Relaxed structures: CdI2

Biaxial strain was applied to a sheet of CdI2 in its plane. Positive strain is tensile. Only the atoms relaxed in the strained cells.

A sheet of CdI2, +1% biaxial strain in its plane, relaxed in PBEsol (Quantum ESPRESSO):
3
Lattice="4.2664 0 0 -2.1332 3.6948 0 0 0 16.7215" pbc="T T F"
I 2.133 1.232 6.674
Cd 0 0 8.361
I 0 2.463 10.047

A sheet of CdI2, +1% biaxial strain in its plane, relaxed in LDA (GPAW):
3
Lattice="4.194 0 0 -2.097 3.6321 0 0 0 16.7215" pbc="T T F"
I 2.097 1.211 6.686
Cd 0 0 8.361
I 0 2.421 10.035

A sheet of CdI2, +2% biaxial strain in its plane, relaxed in PBEsol (Quantum ESPRESSO):
3
Lattice="4.3086 0 0 -2.1543 3.7314 0 0 0 16.7215" pbc="T T F"
I 2.154 1.244 6.693
Cd 0 0 8.361
I 0 2.488 10.028

A sheet of CdI2, +2% biaxial strain in its plane, relaxed in LDA (GPAW):
3
Lattice="4.2355 0 0 -2.1178 3.6681 0 0 0 16.7215" pbc="T T F"
I 2.118 1.223 6.705
Cd 0 0 8.361
I 0 2.445 10.016

A sheet of CdI2, +3% biaxial strain in its plane, relaxed in PBEsol (Quantum ESPRESSO):
3
Lattice="4.3508 0 0 -2.1754 3.7679 0 0 0 16.7215" pbc="T T F"
I 2.175 1.256 6.712
Cd 0 0 8.361
I 0 2.512 10.009

A sheet of CdI2, +3% biaxial strain in its plane, relaxed in LDA (GPAW):
3
Lattice="4.2771 0 0 -2.1385 3.704 0 0 0 16.7215" pbc="T T F"
I 2.139 1.235 6.724
Cd 0 0 8.361
I 0 2.469 9.997

A sheet of CdI2, +3% biaxial strain in its plane, relaxed in r2SCAN (VASP):
3
Lattice="4.4204 0 0 -2.2102 3.8282 0 0 0 16.7215" pbc="T T F"
I 2.21 1.276 6.698
Cd 0 0 8.361
I 0 2.552 10.023
